Computed properties of NaHgPbSb (F-43m)

The starting structure is a calculated one from the Alexandria database (agm001387021).

Method
Structure relaxed by r2SCAN in our DFT code. Relaxed separately: PBEsol (our DFT code), the machine-learned potential MACE-MPA-0 and the hybrid HSE06 (our DFT code).

Computing times, on virtual CPUs of a shared AMD EPYC server
Method | k-points | One run
r2SCAN (our DFT code) | 7×7×7 | 29 s on 1 CPU
r2SCAN (VASP) | 7×7×7 | not given
PBEsol (our DFT code) | 7×7×7 | 14 s on 1 CPU
r2SCAN+rVV10 (our DFT code) | 7×7×7 | 18 s on 1 CPU
HSE06 (our DFT code) | 3×3×3 | 25 s on 1 CPU
HSE06 (VASP) | 3×3×3 | not given
r2SCANh (VASP) | 3×3×3 | not given
r2SCANh (our DFT code) | 3×3×3 | 29 s on 1 CPU
MACE-MPA-0 | n/a | under 1 s on 1 CPU
One run is the wall time to compute the 4-atom cell from scratch, at fixed geometry with those k-points, plus any analysis of its bands, orbitals and charges, which differs between methods. Semilocal runs correct the energies, forces and stresses of HSE06 (our DFT code), HSE06 (VASP), r2SCANh (VASP) and r2SCANh (our DFT code) for a coarse k-mesh, and a single run's time leaves them out.

Structure
The crystal is cubic (F-43m). Its primitive cell in fractional coordinates:
a, b, c = 5.442, 5.442, 5.442 Å; α, β, γ = 60°, 60°, 60°
Na 0 0 0
Sb 0.25 0.25 0.25
Hg 0.75 0.75 0.75
Pb 0.5 0.5 0.5

Stability
At 0 K, PBEsol finds no imaginary vibration at the zone centre.

Properties
Method | Formation energy (eV/atom) | Bulk modulus (GPa) | Shear modulus (GPa)
r2SCAN | −0.221 | n/a | n/a
PBEsol | −0.178 | 38 | 10
MACE-MPA-0 | −0.170 | 29 | 7
HSE06 | −0.181 | n/a | n/a